Relaxed structures: PNO2F6

Hydrostatic pressure was applied to PNO2F6. The atoms and the lattice relaxed at each pressure.

PNO2F6 (C2/m), relaxed in r2SCAN+rVV10 (our DFT code):
{"group": "C2/m", "cell": {"a": 8.601, "b": 5.509, "c": 4.797, "beta": 91.14}, "sites": [["F", "4i", 0.1134, 0, 0.737], ["F", "8j", 0.1057, 0.2085, 0.1483], ["N", "2d", 0, 0.5, 0.5], ["O", "4i", 0.1171, 0.5, 0.6045], ["P", "2a", 0, 0, 0]]}

PNO2F6 (C2/m), at 1 GPa, relaxed in rVV10 (our DFT code) (doubtful: two programs disagree under rVV10):
{"group": "C2/m", "cell": {"a": 8.531, "b": 5.547, "c": 4.812, "beta": 91.21}, "sites": [["F", "4i", 0.1156, 0, 0.7328], ["F", "8j", 0.1087, 0.2107, 0.1497], ["N", "2d", 0, 0.5, 0.5], ["O", "4i", 0.1196, 0.5, 0.6063], ["P", "2a", 0, 0, 0]]}

PNO2F6 (C2/m), at 1 GPa, relaxed in r2SCAN+D3(BJ) (our DFT code) (doubtful: two programs disagree under rVV10):
{"group": "C2/m", "cell": {"a": 8.518, "b": 5.486, "c": 4.772, "beta": 91.16}, "sites": [["F", "4i", 0.1139, 0, 0.7351], ["F", "8j", 0.1069, 0.2092, 0.1483], ["N", "2d", 0, 0.5, 0.5], ["O", "4i", 0.1179, 0.5, 0.6059], ["P", "2a", 0, 0, 0]]}

PNO2F6 (C2/m), at 1 GPa, relaxed in r2SCAN+rVV10 (our DFT code):
{"group": "C2/m", "cell": {"a": 8.457, "b": 5.45, "c": 4.741, "beta": 91.23}, "sites": [["F", "4i", 0.1135, 0, 0.7319], ["F", "8j", 0.1083, 0.2106, 0.1479], ["N", "2d", 0, 0.5, 0.5], ["O", "4i", 0.1185, 0.5, 0.608], ["P", "2a", 0, 0, 0]]}

PNO2F6 (C2/m), at 2 GPa, relaxed in rVV10 (our DFT code) (doubtful: two programs disagree under rVV10):
{"group": "C2/m", "cell": {"a": 8.429, "b": 5.492, "c": 4.763, "beta": 91.27}, "sites": [["F", "4i", 0.1155, 0, 0.7284], ["F", "8j", 0.1107, 0.2126, 0.1493], ["N", "2d", 0, 0.5, 0.5], ["O", "4i", 0.1205, 0.5, 0.6093], ["P", "2a", 0, 0, 0]]}

PNO2F6 (C2/m), at 2 GPa, relaxed in r2SCAN+D3(BJ) (our DFT code) (doubtful: two programs disagree under rVV10):
{"group": "C2/m", "cell": {"a": 8.405, "b": 5.432, "c": 4.724, "beta": 91.2}, "sites": [["F", "4i", 0.114, 0, 0.7308], ["F", "8j", 0.109, 0.2111, 0.1479], ["N", "2d", 0, 0.5, 0.5], ["O", "4i", 0.1191, 0.5, 0.6085], ["P", "2a", 0, 0, 0]]}

PNO2F6 (C2/m), at 2 GPa, relaxed in r2SCAN+rVV10 (our DFT code):
{"group": "C2/m", "cell": {"a": 8.357, "b": 5.399, "c": 4.697, "beta": 91.29}, "sites": [["F", "4i", 0.1136, 0, 0.7281], ["F", "8j", 0.1101, 0.2124, 0.1477], ["N", "2d", 0, 0.5, 0.5], ["O", "4i", 0.1195, 0.5, 0.6105], ["P", "2a", 0, 0, 0]]}

PNO2F6 (C2/m), at 3 GPa, relaxed in HSE06+D3 (VASP) (doubtful: two programs disagree under rVV10):
{"group": "C2/m", "cell": {"a": 8.37, "b": 5.49, "c": 4.741, "beta": 91.11}, "sites": [["F", "4i", 0.1163, 0, 0.7355], ["F", "8j", 0.1077, 0.2083, 0.1495], ["N", "2d", 0, 0.5, 0.5], ["O", "4i", 0.1207, 0.5, 0.6069], ["P", "2a", 0, 0, 0]]}

PNO2F6 (C2/m), at 3 GPa, relaxed in rVV10 (our DFT code) (doubtful: two programs disagree under rVV10):
{"group": "C2/m", "cell": {"a": 8.35, "b": 5.444, "c": 4.724, "beta": 91.32}, "sites": [["F", "4i", 0.1155, 0, 0.7251], ["F", "8j", 0.1122, 0.2143, 0.1491], ["N", "2d", 0, 0.5, 0.5], ["O", "4i", 0.1213, 0.5, 0.6116], ["P", "2a", 0, 0, 0]]}

PNO2F6 (C2/m), at 3 GPa, relaxed in r2SCAN+D3(BJ) (our DFT code) (doubtful: two programs disagree under rVV10):
{"group": "C2/m", "cell": {"a": 8.318, "b": 5.385, "c": 4.684, "beta": 91.25}, "sites": [["F", "4i", 0.114, 0, 0.7274], ["F", "8j", 0.1106, 0.2128, 0.1478], ["N", "2d", 0, 0.5, 0.5], ["O", "4i", 0.1199, 0.5, 0.6108], ["P", "2a", 0, 0, 0]]}

PNO2F6 (C2/m), at 3 GPa, relaxed in r2SCAN+rVV10 (our DFT code):
{"group": "C2/m", "cell": {"a": 8.278, "b": 5.356, "c": 4.66, "beta": 91.32}, "sites": [["F", "4i", 0.1138, 0, 0.7251], ["F", "8j", 0.1116, 0.214, 0.1476], ["N", "2d", 0, 0.5, 0.5], ["O", "4i", 0.1203, 0.5, 0.6126], ["P", "2a", 0, 0, 0]]}
